AgCuPdSn (Pmm2)

AgCuPdSn was built from AgCuNiSn (Pm; itself made from Ag3Sn by substitution) by replacing Ni by Pd.

PBEsol: plane-wave DFT (VASP), gave the structure
r2SCAN: meta-GGA DFT (VASP), relaxed for itself

Computing times, on virtual CPUs of a shared server
Method | k-points | One run
PBEsol (VASP) | 10×10×6 | 2.8 min on 6 CPUs
r2SCAN (VASP) | 10×10×6 | 3 min on 16 CPUs
One run is the wall time to compute the 8-atom cell from scratch, at fixed geometry with those k-points, plus any analysis of its bands, orbitals and charges, which differs between methods.

The cell's proportions changed by 37% as it relaxed. The density of states is a broadened average over interpolated bands, and can be 20% or more from the value at the Fermi level itself.

The crystal is orthorhombic (Pmm2). Its primitive cell in JSON:
{"lattice_angstrom": [[4.6212, 0.0, 0.0], [0.0, 4.5891, 0.0], [0.0, 0.0, 6.0252]], "species": ["Pd", "Pd", "Cu", "Cu", "Ag", "Ag", "Sn", "Sn"], "fractional": [[0.25, 0.0, 0.7369], [0.75, 0.5, 0.741], [0.75, 0.0, 0.4926], [0.25, 0.0, 0.2631], [0.25, 0.5, 0.0115], [0.75, 0.5, 0.2587], [0.75, 0.0, 0.9861], [0.25, 0.5, 0.5102]]}

Property | Method and value
Formation energy (eV/atom) | PBEsol gives −0.175
Volume per atom (Å³) | PBEsol gives 15.97, r2SCAN gives 16.34
Density of states at E_F (states/eV per atom) | PBEsol gives 0.33, r2SCAN gives 0.31

It has no band gap in PBEsol. Local-orbital PBE in the program SIESTA has no result, as its relaxation didn't settle in 14 steps. The machine-learned potential PET-OMat-S has no result, as it relaxes the crystal to another structure.